Orthorhombic Cu2HgGeSe3Te from first principles

Cu2HgGeSe3Te was derived from Cu2HgGeSe3Te (Cm) by rearranging the Se and Te atoms into a pattern of space group Aem2.

We optimised the atoms and lattice with plane-wave r2SCAN in VASP, keeping the symmetry. We then ran the hybrid HSE06 (VASP) on the result. For comparison we relaxed it with PBEsol (Quantum ESPRESSO).

Computing times, on virtual CPUs of a shared Intel Xeon server
Method | k-points | One run
r2SCAN (VASP) | 5×5×4 | not given
r2SCAN (GPAW) | 5×5×4 | 14 min on 8 CPUs
PBEsol (Quantum ESPRESSO) | 5×5×4 | not given
HSE06 (VASP) | 3×3×2 | not given
One run is the wall time to compute the 16-atom cell from scratch, at fixed geometry with those k-points, plus any analysis of its bands, orbitals and charges, which differs between methods.

Spin-orbit coupling is left out of the properties listed below, though the crystal holds Hg and Te.

The crystal is orthorhombic (Aem2). Its primitive cell in extended XYZ format, in Å:
16
Lattice="-4.1622 -4.5754 -3.3127 4.1622 -4.5715 -3.3181 0.0067 -4.903 6.7634" pbc="T T T"
Cu 1.972 -6.939 0.094
Cu -2.187 -9.637 3.301
Cu -2.19 -6.941 0.097
Cu 1.975 -9.635 3.298
Ge -0.111 -3.509 0.13
Ge -0.108 -10.414 0.03
Se -0.109 -5.853 0.699
Se -2.014 -9.222 0.934
Se 2.145 -6.853 -2.334
Se 1.799 -9.22 0.931
Se -2.366 -6.855 -2.332
Se -0.109 -10.602 -2.374
Te -0.106 -12.935 0.708
Te -0.112 -3.649 -2.477
Hg -0.108 -5.915 3.394
Hg -0.111 -8.06 -3.272

Hg has 3 Se at 2.70 to 2.72 and 1 Te at 2.78 Å; Ge has 3 Se at 2.41 to 2.42 and 1 Te at 2.61 Å.

Method | Band gap (eV) | Formation energy (eV/atom) | Volume per atom (Å³)
r2SCAN | 0.00 | −0.253 | 24.55
HSE06 | 0.34 | n/a | n/a
PBEsol | 0.00 | −0.175 | 24.02

It has no band gap in r2SCAN.

At 0 K, the machine-learned potential PET-MAD-S 1.6 finds no imaginary vibration at the zone centre.